Relaxed structures: LiYF4

One point defect at a time was put into LiYF4: Y-on-Li antisite; Y vacancy; Li-on-Y antisite. The perfect cell has 24 atoms. Its lattice was held, and the atoms relaxed.

A neutral Y-on-Li antisite in LiYF4 (I41/a), 24-atom cell, relaxed in HSE06:
24
Lattice="-2.588 -2.588 -5.3718 -2.588 -2.588 5.3718 -5.176 5.176 0" pbc="T T T"
Li -7.678 2.562 -5.163
F -6.222 1.707 -4.273
Li -7.672 0.035 -2.661
Y -5.17 2.648 -2.535
Y -2.333 0.05 -2.084
F -3.47 -1.784 -1.871
F -6.716 1.277 -1.574
F -4.299 -3.861 -0.928
F -4.142 1.438 -0.901
F -6.308 3.68 -0.941
F -5.911 -1.472 -0.769
Y -7.71 -2.38 0.044
Li -5.231 0.083 -0.044
F -1.615 0.821 0.028
Y -7.942 2.408 0.223
F -3.61 -0.771 0.564
F -6.633 0.819 1.06
F -6.219 3.693 1.546
F -4.422 -3.861 1.571
F -3.55 1.698 1.777
F -6.545 -1.802 1.908
Y -2.571 -0.252 2.558
F -4.692 -0.39 3.162
F -6.22 1.379 3.86

A neutral Y-on-Li antisite in LiYF4 (I41/a), 24-atom cell, relaxed in PBEsol:
24
Lattice="-2.581 -2.581 -5.3335 -2.581 -2.581 5.3335 -5.162 5.162 0" pbc="T T T"
Li -7.648 2.53 -5.173
F -6.235 1.674 -4.213
Li -7.655 0.04 -2.642
Y -5.165 2.644 -2.515
Y -2.341 0.064 -2.053
F -3.431 -1.8 -1.869
F -6.679 1.266 -1.528
F -4.281 -3.85 -0.925
F -4.117 1.434 -0.897
F -6.285 3.685 -0.926
F -5.879 -1.487 -0.788
Li -5.23 0.092 -0.058
Y -7.686 -2.37 0.041
F -1.607 0.819 0.035
Y -7.912 2.407 0.222
F -3.601 -0.767 0.554
F -6.622 0.813 1.062
F -6.24 3.662 1.536
F -4.36 -3.842 1.573
F -3.545 1.693 1.756
F -6.523 -1.792 1.884
Y -2.575 -0.234 2.545
F -4.703 -0.368 3.112
F -6.218 1.393 3.858

A neutral Y-on-Li antisite in LiYF4 (I41/a), 24-atom cell, relaxed in r2SCAN:
24
Lattice="-2.5789 -2.5789 -5.3649 -2.5789 -2.5789 5.3649 -5.1578 5.1578 0" pbc="T T T"
Li -7.656 2.532 -5.161
F -6.22 1.69 -4.253
Li -7.644 0.03 -2.665
Y -5.154 2.643 -2.531
Y -2.336 0.058 -2.057
F -3.423 -1.815 -1.875
F -6.683 1.255 -1.549
F -4.303 -3.858 -0.925
F -4.12 1.435 -0.897
F -6.27 3.676 -0.925
F -5.862 -1.472 -0.795
Li -5.218 0.1 -0.058
Y -7.675 -2.357 0.039
F -1.607 0.818 0.055
Y -7.916 2.394 0.218
F -3.599 -0.756 0.54
F -6.599 0.807 1.063
F -6.21 3.66 1.542
F -4.391 -3.846 1.578
F -3.553 1.702 1.765
F -6.519 -1.798 1.902
Y -2.57 -0.237 2.546
F -4.701 -0.367 3.138
F -6.202 1.405 3.865

A neutral Y-on-Li antisite in LiYF4 (I41/a), 24-atom cell, relaxed in r2SCAN+D3(BJ):
24
Lattice="-2.5679 -2.5679 -5.3528 -2.5679 -2.5679 5.3528 -5.1357 5.1357 0" pbc="T T T"
Li -7.636 2.51 -5.135
F -6.187 1.698 -4.247
Li -7.61 0.023 -2.665
Y -5.127 2.637 -2.522
Y -2.324 0.055 -2.044
F -3.396 -1.823 -1.874
F -6.656 1.245 -1.545
F -4.315 -3.845 -0.924
F -4.1 1.432 -0.893
F -6.232 3.661 -0.912
F -5.828 -1.458 -0.804
Li -5.194 0.106 -0.063
Y -7.635 -2.339 0.037
F -1.61 0.81 0.082
Y -7.891 2.37 0.214
F -3.589 -0.761 0.529
F -6.559 0.801 1.062
F -6.169 3.643 1.538
F -4.385 -3.823 1.572
F -3.555 1.701 1.756
F -6.49 -1.794 1.901
Y -2.556 -0.231 2.525
F -4.678 -0.363 3.135
F -6.168 1.412 3.853

A neutral Y vacancy in LiYF4 (I41/a), 24-atom cell, spin-polarized, relaxed in HSE06 (doubtful: the cell, or its vacuum, may be too small for this result):
23
Lattice="-2.588 -2.588 -5.3718 -2.588 -2.588 5.3718 -5.176 5.176 0" pbc="T T T"
Y -5.079 -0.121 -5.333
F -4.041 -1.862 -4.467
F -6.245 -0.701 -3.489
Li -7.764 0 -2.536
Li -2.588 0 -2.106
F -3.639 -1.417 -1.711
F -6.763 1.245 -1.42
F -4.231 -3.723 -0.961
F -6.121 -1.453 -0.961
F -1.256 -1.22 -0.89
F -3.921 1.22 -0.89
Li -5.051 -0.044 -0.285
Y -2.685 -2.467 0.039
F -8.92 -0.853 0.465
F -6.608 0.853 0.465
F -3.723 -0.726 0.905
F -4.366 -3.148 1.617
F -5.987 -2.028 1.617
F -6.695 3.289 1.883
Y -2.588 0 2.673
F -4.125 -1.171 3.661
F -6.177 1.344 3.952
Li -2.713 -2.544 5.087

A neutral Y vacancy in LiYF4 (I41/a), 24-atom cell, spin-polarized, relaxed in PBEsol (doubtful: the cell, or its vacuum, may be too small for this result):
23
Lattice="-2.581 -2.581 -5.3335 -2.581 -2.581 5.3335 -5.162 5.162 0" pbc="T T T"
Y -5.092 -0.067 -5.288
F -4.012 -1.789 -4.429
Li -7.743 0 -2.554
Li -2.581 0 -2.475
F -3.518 -1.452 -1.756
F -6.781 1.236 -1.445
F -4.293 -3.683 -0.911
F -6.031 -1.479 -0.911
F -4.03 1.252 -0.83
F -6.294 3.91 -0.83
Li -5.067 -0.077 -0.195
Y -2.651 -2.514 0.045
F -8.897 -0.815 0.479
F -6.589 0.815 0.479
F -3.731 -0.792 0.904
F -3.861 -3.318 1.722
F -6.463 -1.844 1.722
F -3.73 1.785 1.837
F -6.594 3.377 1.837
Y -2.581 0 2.66
F -4.225 -1.129 3.578
F -6.124 1.345 3.888
Li -2.676 -2.504 5.138

A neutral Y vacancy in LiYF4 (I41/a), 24-atom cell, spin-polarized, relaxed in r2SCAN (doubtful: the cell, or its vacuum, may be too small for this result):
23
Lattice="-2.5789 -2.5789 -5.3649 -2.5789 -2.5789 5.3649 -5.1578 5.1578 0" pbc="T T T"
Y -5.068 -0.107 -5.327
F -4.016 -1.853 -4.471
F -6.237 -0.7 -3.49
Li -7.737 0 -2.519
Li -2.579 0 -2.108
F -3.629 -1.406 -1.709
F -6.716 1.226 -1.415
F -4.208 -3.723 -0.97
F -6.108 -1.435 -0.97
F -1.245 -1.222 -0.907
F -3.913 1.222 -0.907
Li -5.036 -0.043 -0.296
Y -2.668 -2.472 0.038
F -8.897 -0.828 0.506
F -6.577 0.828 0.506
F -3.72 -0.726 0.894
F -4.327 -3.153 1.624
F -5.989 -2.005 1.624
F -6.658 3.279 1.875
Y -2.579 0 2.661
F -4.107 -1.173 3.656
F -6.179 1.352 3.95
Li -2.7 -2.536 5.069

A neutral Y vacancy in LiYF4 (I41/a), 24-atom cell, spin-polarized, relaxed in r2SCAN+D3(BJ) (doubtful: the cell, or its vacuum, may be too small for this result):
23
Lattice="-2.5679 -2.5679 -5.3528 -2.5679 -2.5679 5.3528 -5.1357 5.1357 0" pbc="T T T"
Y -5.055 -0.104 -5.315
F -3.998 -1.847 -4.465
F -6.219 -0.696 -3.483
Li -7.704 0 -2.503
Li -2.568 0 -2.114
F -3.615 -1.395 -1.704
F -6.674 1.209 -1.398
F -4.183 -3.708 -0.97
F -6.088 -1.427 -0.97
F -1.23 -1.22 -0.92
F -3.906 1.22 -0.92
Li -5.018 -0.043 -0.299
Y -2.648 -2.464 0.037
F -8.86 -0.814 0.525
F -6.547 0.814 0.525
F -3.705 -0.72 0.888
F -4.306 -3.145 1.615
F -5.966 -1.991 1.615
F -6.621 3.264 1.87
Y -2.568 0 2.654
F -4.089 -1.173 3.649
F -6.165 1.359 3.955
Li -2.686 -2.525 5.054

A neutral Li-on-Y antisite in LiYF4 (I41/a), 24-atom cell, spin-polarized, relaxed in HSE06 (doubtful: the cell, or its vacuum, may be too small for this result):
24
Lattice="-2.588 -2.588 -5.3718 -2.588 -2.588 5.3718 -5.176 5.176 0" pbc="T T T"
Y -5.049 -0.066 -5.274
F -4.003 -1.812 -4.437
Y -5.176 -2.588 -2.672
Li -7.764 0 -2.644
Li -5.176 2.588 -1.913
F -3.541 -1.368 -1.725
F -6.837 1.294 -1.584
F -4.325 -3.675 -0.913
F -6.027 -1.501 -0.913
F -4.171 1.496 -0.796
F -6.182 3.68 -0.796
Li -4.939 -0.076 -0.336
Y -2.715 -2.522 0.098
F -8.956 -0.803 0.27
F -6.572 0.803 0.27
F -3.761 -0.776 0.935
F -3.709 -3.432 1.777
F -6.643 -1.744 1.777
F -3.723 1.788 1.879
F -6.629 3.388 1.879
Li -5.176 -2.588 2.647
F -4.223 -1.22 3.647
F -6.103 1.294 3.788
Li -2.825 -2.512 5.036

A neutral Li-on-Y antisite in LiYF4 (I41/a), 24-atom cell, spin-polarized, relaxed in PBEsol (doubtful: the cell, or its vacuum, may be too small for this result):
24
Lattice="-2.581 -2.581 -5.3335 -2.581 -2.581 5.3335 -5.162 5.162 0" pbc="T T T"
F -6.396 1.758 -4.784
F -4.025 -1.701 -4.424
Li -7.743 0 -2.631
Li -5.162 2.581 -2.139
F -3.465 -1.422 -1.772
F -6.852 1.41 -1.729
F -4.318 -3.68 -0.889
F -6.006 -1.482 -0.889
F -4.231 1.427 -0.822
F -6.093 3.735 -0.822
Li -5.039 -0.073 -0.136
Y -7.731 -2.566 0.017
Y -7.754 2.566 0.017
F -6.509 0.823 0.549
F -3.718 -0.88 0.91
F -3.659 -3.517 1.783
F -6.665 -1.645 1.783
F -3.711 1.753 1.82
F -6.613 3.409 1.82
Li -5.162 -2.581 2.645
Y -2.581 0 2.662
F -4.278 -1.159 3.561
F -6.053 1.171 3.604
Li -2.704 -2.508 5.197

A neutral Li-on-Y antisite in LiYF4 (I41/a), 24-atom cell, spin-polarized, relaxed in r2SCAN (doubtful: the cell, or its vacuum, may be too small for this result):
24
Lattice="-2.5789 -2.5789 -5.3649 -2.5789 -2.5789 5.3649 -5.1578 5.1578 0" pbc="T T T"
Y -5.067 -0.035 -5.28
F -3.98 -1.766 -4.425
Y -5.158 -2.579 -2.675
Li -7.737 0 -2.628
Li -5.158 2.579 -2.012
F -3.516 -1.355 -1.725
F -6.808 1.29 -1.597
F -4.308 -3.665 -0.913
F -6.007 -1.493 -0.913
F -4.177 1.492 -0.801
F -6.138 3.666 -0.801
Li -4.928 -0.08 -0.324
Y -2.67 -2.544 0.085
F -8.924 -0.746 0.329
F -6.55 0.746 0.329
F -3.756 -0.813 0.94
F -3.658 -3.49 1.795
F -6.657 -1.667 1.795
F -3.722 1.778 1.867
F -6.594 3.379 1.867
Li -5.158 -2.579 2.639
F -4.22 -1.224 3.64
F -6.087 1.289 3.768
Li -2.809 -2.499 5.041

A neutral Li-on-Y antisite in LiYF4 (I41/a), 24-atom cell, spin-polarized, relaxed in r2SCAN+D3(BJ) (doubtful: the cell, or its vacuum, may be too small for this result):
24
Lattice="-2.5679 -2.5679 -5.3528 -2.5679 -2.5679 5.3528 -5.1357 5.1357 0" pbc="T T T"
Y -5.06 -0.024 -5.268
F -3.956 -1.741 -4.408
Y -5.136 -2.568 -2.67
Li -7.704 0 -2.617
Li -5.136 2.568 -2.042
F -3.505 -1.337 -1.714
F -6.769 1.275 -1.591
F -4.285 -3.649 -0.911
F -5.987 -1.487 -0.911
F -4.161 1.485 -0.807
F -6.111 3.651 -0.807
Li -4.892 -0.089 -0.339
Y -2.643 -2.544 0.085
F -8.901 -0.727 0.345
F -6.507 0.727 0.345
F -3.748 -0.827 0.944
F -3.628 -3.506 1.8
F -6.644 -1.629 1.8
F -3.715 1.768 1.861
F -6.557 3.367 1.861
Li -5.136 -2.568 2.63
F -4.198 -1.231 3.639
F -6.07 1.293 3.762
Li -2.812 -2.479 5.014
